Relaxed structures: Sr2Pd

Films of Sr2Pd with (101) faces were cut to different thicknesses. Each has the bulk's composition, and bare surfaces. The in-plane lattice was held at the bulk's, and all atoms relaxed.

Sr2Pd (I4/mcm), relaxed in LDA (SIESTA):
{"group": "I4/mcm", "cell": {"a": 7.338, "c": 6.731}, "sites": [["Pd", "4a", 0, 0, 0.25], ["Sr", "8h", 0.1834, 0.3166, 0.5]]}

The (101) surface of Sr2Pd (I4/mcm), 5.1 Å film, relaxed in r2SCAN (our DFT code):
6
Lattice="6.4042 -0.0253 0 -1.9728 6.0929 0 0 0 16.1697" pbc="T T F"
Sr 4.354 3.263 6.337
Sr 1.443 0.739 7.044
Pd 0.906 3.854 7.344
Pd 2.966 2.623 8.826
Sr 2.428 5.738 9.125
Sr -0.482 3.214 9.833

The (101) surface of Sr2Pd (I4/mcm), 5.1 Å film, relaxed in PBEsol (our DFT code):
6
Lattice="6.2971 0 0 -1.916 5.9985 0 0 0 16.1697" pbc="T T F"
Sr 4.267 3.233 6.362
Sr 1.412 0.726 7.051
Pd 0.907 3.811 7.336
Pd 2.925 2.589 8.834
Sr 2.42 5.673 9.119
Sr -0.435 3.167 9.808

The (101) surface of Sr2Pd (I4/mcm), 5.1 Å film, relaxed in LDA (SIESTA):
6
Lattice="6.1856 0.0263 0 -1.857 5.9003 0 0 0 16.1697" pbc="T T F"
Sr 4.187 3.152 6.419
Sr 1.355 0.71 7.101
Pd 0.93 3.77 7.298
Pd 2.861 2.549 8.871
Sr 2.436 5.609 9.069
Sr -0.396 3.167 9.751

The (101) surface of Sr2Pd (I4/mcm), 7.6 Å film, relaxed in r2SCAN (our DFT code) (doubtful: the cell's symmetry or starting geometry may have kept it from a lower structure):
9
Lattice="6.4042 -0.0253 0 -1.9728 6.0929 0 0 0 18.7066" pbc="T T F"
Sr 4.3 3.255 6.327
Sr 1.539 0.744 7.068
Pd 1.042 3.762 7.179
Sr 2.573 5.688 8.991
Pd 2.914 2.526 9.353
Sr -0.375 3.189 9.715
Pd 4.661 1.119 11.528
Sr 1.635 0.674 11.639
Sr 3.186 4.068 12.379

The (101) surface of Sr2Pd (I4/mcm), 7.6 Å film, relaxed in PBEsol (our DFT code) (doubtful: the cell's symmetry or starting geometry may have kept it from a lower structure):
9
Lattice="6.2971 0 0 -1.916 5.9985 0 0 0 18.7066" pbc="T T F"
Sr 4.251 3.177 6.377
Sr 1.529 0.687 7.113
Pd 1.125 3.668 7.24
Sr 2.6 5.646 8.99
Pd 2.877 2.504 9.353
Sr -0.343 3.196 9.717
Pd 4.519 1.19 11.466
Sr 1.557 0.667 11.593
Sr 3.1 4.018 12.33

The (101) surface of Sr2Pd (I4/mcm), 7.6 Å film, relaxed in LDA (SIESTA) (doubtful: the cell's symmetry or starting geometry may have kept it from a lower structure):
9
Lattice="6.1856 0.0263 0 -1.857 5.9003 0 0 0 18.7066" pbc="T T F"
Sr 4.213 3.097 6.475
Sr 1.488 0.67 7.192
Pd 1.114 3.631 7.268
Sr 2.609 5.596 8.978
Pd 2.839 2.482 9.353
Sr -0.31 3.184 9.728
Pd 4.458 1.188 11.438
Sr 1.524 0.643 11.514
Sr 3.007 3.977 12.232

The (101) surface of Sr2Pd (I4/mcm), 10.1 Å film, relaxed in r2SCAN (our DFT code):
12
Lattice="6.4042 -0.0253 0 -1.9728 6.0929 0 0 0 21.2436" pbc="T T F"
Sr 4.279 3.28 6.326
Sr 1.501 0.715 6.956
Pd 0.954 3.802 7.196
Pd 2.808 2.61 9.038
Sr 2.532 5.769 9
Sr -0.43 3.071 9.733
Sr 1.806 0.577 11.511
Pd 4.972 1.012 12.206
Sr 3.275 3.946 12.243
Pd -1.551 5.938 14.047
Sr -0.126 2.932 14.288
Sr 3.502 0.342 14.918

The (101) surface of Sr2Pd (I4/mcm), 10.1 Å film, relaxed in PBEsol (our DFT code):
12
Lattice="6.2971 0 0 -1.916 5.9985 0 0 0 21.2436" pbc="T T F"
Sr 4.232 3.241 6.401
Sr 1.498 0.707 7.031
Pd 0.993 3.764 7.264
Sr 2.564 5.726 9.036
Pd 2.803 2.583 9.107
Sr -0.382 3.063 9.764
Sr 1.749 0.538 11.479
Pd 4.861 1.018 12.137
Sr 3.184 3.874 12.207
Pd -1.542 5.835 13.98
Sr -0.131 2.894 14.213
Sr 3.432 0.359 14.842

The (101) surface of Sr2Pd (I4/mcm), 10.1 Å film, relaxed in LDA (SIESTA):
12
Lattice="6.1856 0.0263 0 -1.857 5.9003 0 0 0 21.2436" pbc="T T F"
Sr 4.192 3.154 6.507
Sr 1.456 0.673 7.142
Pd 1.009 3.703 7.32
Pd 2.758 2.557 9.142
Sr 2.573 5.668 9.068
Sr -0.357 3.043 9.799
Sr 1.715 0.51 11.445
Pd 4.786 1.021 12.101
Sr 3.113 3.811 12.176
Pd -1.508 5.749 13.924
Sr -0.098 2.879 14.101
Sr 3.351 0.424 14.737

The (101) surface of Sr2Pd (I4/mcm), 12.7 Å film, relaxed in r2SCAN (our DFT code):
15
Lattice="6.4042 -0.0253 0 -1.9728 6.0929 0 0 0 23.7805" pbc="T T F"
Sr 4.255 3.269 6.262
Sr 1.493 0.704 6.915
Pd 0.984 3.783 7.117
Pd 2.82 2.585 9.003
Sr 2.517 5.764 8.975
Sr -0.422 3.119 9.634
Sr 1.746 0.643 11.495
Pd 4.877 1.11 11.89
Sr 3.411 4.078 12.285
Sr 0.025 2.792 14.146
Sr 3.623 0.303 14.806
Pd -1.469 5.718 14.778
Pd 0.23 4.334 16.664
Sr 3.546 3.857 16.865
Sr 0.718 1.2 17.518

The (101) surface of Sr2Pd (I4/mcm), 12.7 Å film, relaxed in PBEsol (our DFT code):
15
Lattice="6.2971 0 0 -1.916 5.9985 0 0 0 23.7805" pbc="T T F"
Sr 4.223 3.21 6.388
Sr 1.499 0.677 7.033
Pd 1.039 3.716 7.225
Sr 2.552 5.701 9.034
Pd 2.828 2.536 9.138
Sr -0.352 3.084 9.71
Sr 1.685 0.561 11.521
Pd 4.786 1.095 11.89
Sr 3.304 3.977 12.259
Sr 0.031 2.804 14.071
Pd -1.459 5.667 14.642
Sr 3.556 0.369 14.747
Pd 0.21 4.322 16.555
Sr 3.472 3.835 16.748
Sr 0.675 1.202 17.393

The (101) surface of Sr2Pd (I4/mcm), 12.7 Å film, relaxed in LDA (SIESTA):
15
Lattice="6.1856 0.0263 0 -1.857 5.9003 0 0 0 23.7805" pbc="T T F"
Sr 4.214 3.102 6.519
Sr 1.478 0.631 7.178
Pd 1.082 3.643 7.314
Sr 2.586 5.628 9.08
Pd 2.812 2.497 9.204
Sr -0.305 3.063 9.776
Sr 1.66 0.527 11.52
Pd 4.709 1.102 11.89
Sr 3.231 3.923 12.26
Sr 0.059 2.797 14.005
Pd -1.429 5.594 14.576
Sr 3.48 0.431 14.7
Pd 0.19 4.295 16.467
Sr 3.385 3.782 16.602
Sr 0.579 1.213 17.261
